Crystal record: BaPbZr2O6 (Pmm2)

The starting structure is that of PbTiO3 (P4mm), with Ti replaced by Zr and half of the Pb replaced by Ba in one ordered arrangement.

How was it computed?
VASP relaxed the cell in PBE, with PBE PAW potentials (O, Zr_sv, Ba_sv, Pb_d), a 520 eV cutoff, Gaussian smearing of 0.02 eV. That geometry also served for the hybrid HSE06@PBE (GPAW). A copy was also relaxed with the machine-learned potential MACE-MPA-0.

Computing times, on virtual CPUs of a shared server
Method | k-points | One run
PBE (VASP) | 6×3×6 | not given
r2SCAN (VASP) | 6×3×6 | not given
HSE06@PBE (GPAW) | 3×2×3 | 2.6 min on 2 CPUs
MACE-MPA-0 | n/a | under 1 s on 1 CPU
One run is the wall time to compute the 10-atom cell from scratch, at fixed geometry with those k-points, plus any analysis of its bands, orbitals and charges, which differs between methods.

The HSE06@PBE k-mesh misses a band edge, which was reached by a step of 0.60 eV along the PBE bands. Spin-orbit coupling is left out of the properties listed below, though the crystal holds Pb.

Where are the atoms?
The crystal is orthorhombic (Pmm2). Its primitive cell in extended XYZ format, in Å:
10
Lattice="4.2169 0 0 0 8.4248 0 0 0 4.2565" pbc="T T T"
O 2.108 0 2.195
O 0 2.057 2.099
O 2.108 2.184 4.142
O 2.108 4.212 2.012
O 0 6.367 2.099
O 2.108 6.241 4.142
Zr 2.108 2.104 1.908
Zr 2.108 6.321 1.908
Ba 0 4.212 4.04
Pb 0 0 3.63

What does the calculation predict?
Property | Method and value
Band gap (eV) | PBE gives 3.32, HSE06@PBE gives 4.83
Formation energy (eV/atom) | PBE gives −2.894, MACE-MPA-0 gives −2.983
Volume per atom (Å³) | PBE gives 15.12, MACE-MPA-0 gives 15.34
Bulk modulus (GPa) | MACE-MPA-0 gives 137

In PBE the gap is indirect; the valence edge is mainly O p; the conduction edge is mainly Zr d.

What has been measured?
A sample of this composition has been made, with a cell that fits Pm-3m (Pokharel et al., 2018).

What is known of its stability?
At 0 K, MACE-MPA-0 finds no imaginary vibration in a supercell of 40 atoms.